Cu8CrO6 (P63cm)

The starting structure is that of Li8CoO6 (P63cm), with Co replaced by Cr, and Li replaced by Cu.

VASP relaxed the atoms and the lattice in PBE+U, with PBE PAW potentials (O, Cr_pv, Cu), a 520 eV cutoff, Gaussian smearing of 0.05 eV, U = 3.7 eV on Cr d and 4×4×2 k-points along the computed cell's own vectors. r2SCAN was run once at that geometry, with no U, from the same starting spins. Its potential for Cr has the 3p shell in the core. The spins are collinear and spin–orbit coupling is left out, so no moment has an orbital part. An atom's moment is the part within a sphere round it, so the atoms' moments needn't add up to the cell's. In a test, such moments on V to Ni lay typically 0.2 to 0.4 μB from measured ordered moments. In a test, a search of spin orders like the one below ended with antiparallel spins for three in four known antiferromagnets, and with parallel ones for seven in eight ferromagnets.

Computing times, on virtual CPUs of a shared Intel Xeon server
Method | k-points | Work | Runs | Total CPU time
PBE+U (VASP) | 4×4×2 | 1 cell of 30 atoms, relaxed | 7 | 7.8 h
r2SCAN (VASP) | 4×4×2 | 1 cell of 30 atoms, fixed geometry | 1 | 1.7 h
A total includes any relaxation, mostly from another method's geometry, and further runs for band edges, spin states, other properties or references, whose cells and meshes can differ.

A machine-learned potential finds that the relaxed structure, once disturbed, distorts and gains about 108 meV per atom or more. The atoms moved far, or the cell changed much in shape, as it relaxed. So its bonds may not be those of the starting structure. In a metal, r2SCAN tends to overstate moments. The PBE+U formation energy is against the pure elements, each relaxed by the same method but with no U on Cr. It includes the fitted corrections of Wang et al. (2021) that the Materials Project uses: −0.687 eV for each O and −1.999 eV for each Cr. In a test on known compounds, such values lay typically 0.05 eV per atom from measured enthalpies, and over 0.18 in one case of ten. It doesn't show whether the crystal is stable against other compounds.

Net spin moment of the 30-atom cell: PBE+U gives 4.01 μB, r2SCAN gives 4.01 μB
Formation energy: PBE+U gives −0.687 eV/atom
Volume: PBE+U gives 12.76 Å³ per atom

In PBE+U the state given has parallel spins, and no gap or one of under 0.1 eV. Its spins started with sizes of 4 μB on Cr and 1 μB on Cu. The crystal was first relaxed from a start with parallel spins, and one other pattern of signs was then tried at that geometry. The first state is the one given. The other had antiparallel spins that cancel, and lay 26 meV per atom of Cr above it. An order that wasn't tried may lie lower. The relaxation kept the symmetry of the atoms and their starting spins. Any distortions of under 0.02 Å were then averaged out.

The crystal is hexagonal (P63cm). Its 30-atom cell in POSCAR format:
Cu8CrO6
1.0
6.1614 0 0
-3.0807 5.3359 0
0 0 11.6432
O Cr Cu
12 2 16
Direct
0 0.3259 0.4383
0.6741 0 0.9383
0.3259 0.3259 0.9383
0.6741 0.6741 0.4383
0.3259 0 0.4383
0 0.6741 0.9383
0.3333 0.6667 0.6328
0 0 0.6626
0.3333 0.6667 0.1328
0.6667 0.3333 0.6328
0 0 0.1626
0.6667 0.3333 0.1328
0 0 0.9905
0 0 0.4905
0 0.2303 0.2847
0.7697 0 0.7847
0.2303 0.2303 0.7847
0.7697 0.7697 0.2847
0.2303 0 0.2847
0 0.7697 0.7847
0 0.4563 0.6577
0.5437 0 0.1577
0.4563 0.4563 0.1577
0.5437 0.5437 0.6577
0.4563 0 0.6577
0 0.5437 0.1577
0.3333 0.6667 0.9406
0.6667 0.3333 0.4406
0.6667 0.3333 0.9406
0.3333 0.6667 0.4406

Spin moments in μB, in the same order of atoms:
PBE+U: −0.12 −0.12 −0.12 −0.12 −0.12 −0.12 −0.05 −0.07 −0.05 −0.05 −0.07 −0.05 3.43 3.43 −0.08 −0.08 −0.08 −0.08 −0.08 −0.08 −0.08 −0.08 −0.08 −0.08 −0.08 −0.08 −0.29 −0.29 −0.29 −0.29
r2SCAN: −0.11 −0.11 −0.11 −0.11 −0.11 −0.11 −0.04 −0.06 −0.04 −0.04 −0.06 −0.04 3.18 3.18 −0.07 −0.07 −0.07 −0.07 −0.07 −0.07 −0.06 −0.06 −0.06 −0.06 −0.06 −0.06 −0.26 −0.26 −0.26 −0.26